Relaxed structures: MnFeCo6

Biaxial strain was applied to MnFeCo6 in the (100) plane. Positive strain is tensile. The atoms and the rest of the lattice relaxed, so that the only stress is the imposed one.

MnFeCo6 (P4/mmm), -1.2% biaxial strain in the (100) plane, spin-polarized, relaxed in PBEsol (GPAW):
{"group": "Pmmm", "cell": {"a": 3.421, "b": 3.463, "c": 6.842}, "sites": [["Co", "1f", 0.5, 0.5, 0], ["Co", "1h", 0.5, 0.5, 0.5], ["Co", "2r", 0, 0.5, 0.2458], ["Co", "2s", 0.5, 0, 0.2457], ["Fe", "1c", 0, 0, 0.5], ["Mn", "1a", 0, 0, 0]]}

MnFeCo6 (P4/mmm), +1.2% biaxial strain in the (100) plane, spin-polarized, relaxed in PBEsol (GPAW):
{"group": "Pmmm", "cell": {"a": 3.425, "b": 3.504, "c": 7.008}, "sites": [["Co", "1f", 0.5, 0.5, 0], ["Co", "1h", 0.5, 0.5, 0.5], ["Co", "2r", 0, 0.5, 0.2455], ["Co", "2s", 0.5, 0, 0.2454], ["Fe", "1c", 0, 0, 0.5], ["Mn", "1a", 0, 0, 0]]}

MnFeCo6 (P4/mmm), +2.4% biaxial strain in the (100) plane, spin-polarized, relaxed in PBEsol (GPAW):
{"group": "Pmmm", "cell": {"a": 3.389, "b": 3.546, "c": 7.091}, "sites": [["Co", "1f", 0.5, 0.5, 0], ["Co", "1h", 0.5, 0.5, 0.5], ["Co", "2r", 0, 0.5, 0.2465], ["Co", "2s", 0.5, 0, 0.2461], ["Fe", "1c", 0, 0, 0.5], ["Mn", "1a", 0, 0, 0]]}
